Crystal record: C18H4Cl4Sb4S4 (P-1)

C18H4Cl4Sb4S4 was modelled from C18H4Cl4N4S4 (P-1) by replacing N by Sb.

How was it computed?
Our DFT code relaxed the cell in r2SCAN+D3(BJ), with our DFT code's soft PAW datasets, plane waves to 500 eV, Gaussian smearing of 0.02 eV. A copy was also relaxed with the hybrid HSE06+D3 (VASP).

Computing times, on virtual CPUs of a shared AMD EPYC server
Method | k-points | One run
r2SCAN+D3(BJ) (our DFT code) | 3×3×2 | 75 s on 2 CPUs
r2SCAN+D3(BJ) (VASP) | 3×3×2 | not given
TASK (VASP) | 3×3×2 | not given
r2SCAN+rVV10 (VASP) | 3×3×2 | not given
HSE06+D3 (VASP) | 2×2×2 | not given
DD-RSH-CAM (VASP) | 2×2×1 | not given
One run is the wall time to compute the 34-atom cell from scratch, at fixed geometry with those k-points, plus any analysis of its bands, orbitals and charges, which differs between methods. One run of DD-RSH-CAM (VASP) leaves out the run for its permittivity. Semilocal runs correct the energies, forces and stresses of HSE06+D3 (VASP) for a coarse k-mesh, and a single run's time leaves them out.

An atom moved by 1.0 Å as the cell relaxed, so its bonds may not be those that it was built with. The cell's proportions changed by 37% as it relaxed. Spin-orbit coupling is left out of the properties listed below, though the crystal holds Sb. The formation energy's elemental references include diamond-cubic C and the S8 molecule. HSE06+D3 (VASP): In tests on layered crystals, this functional mostly had a layer's own lattice within 1%, but put the layers 2 to 3% too far apart. The HSE06+D3 k-mesh is coarse, which can put its gap about 0.05 eV off.

What does the calculation predict?
Band gap (eV): r2SCAN+D3(BJ) gives 0.91, HSE06+D3 gives 1.62
Formation energy (eV/atom): r2SCAN+D3(BJ) gives 0.192
Volume per atom (Å³): r2SCAN+D3(BJ) gives 17.27, HSE06+D3 gives 18.48
Harmonic-mean electron mass (m_e): r2SCAN+D3(BJ) gives 1.466

In r2SCAN+D3(BJ) the gap is indirect; the valence edge is mainly S p and C p; the conduction edge is mainly Sb p and C p. The hybrid DD-RSH-CAM in the program VASP disagrees on the band gap, giving 2.17 eV. The machine-learned potential MACE-MPA-0+D3(BJ) has no result, as it relaxes the crystal to another structure.

What is known of its stability?
In r2SCAN+D3(BJ) it is unstable against its elements.

Where are the atoms?
data_C18H4Cl4Sb4S4
_symmetry_space_group_name_H-M 'P-1'
_symmetry_Int_Tables_number 2
_cell_length_a 7.66
_cell_length_b 8.259
_cell_length_c 10.42
_cell_angle_alpha 77.73
_cell_angle_beta 77.36
_cell_angle_gamma 67.28
loop_
_atom_site_label
_atom_site_fract_x
_atom_site_fract_y
_atom_site_fract_z
H1 0.3122 0.2595 0.6052
H2 0.3863 0.5885 0.308
C1 0.9983 0.0279 0.0571
C2 0.087 0.095 0.2638
C3 0.072 0.2477 0.5358
C4 0.1588 0.2906 0.6216
C5 0.0536 0.372 0.7322
C6 0.1441 0.5854 0.243
C7 0.2321 0.624 0.3298
C8 0.1265 0.7079 0.4396
C9 0.8957 0.1383 0.2883
Sb1 0.2765 0.1015 0.3854
Sb2 0.6931 0.2439 0.4537
S1 0.7867 0.1166 0.1654
S2 0.2036 0.0198 0.1117
Cl1 0.1704 0.4143 0.8373
Cl2 0.2835 0.4882 0.1068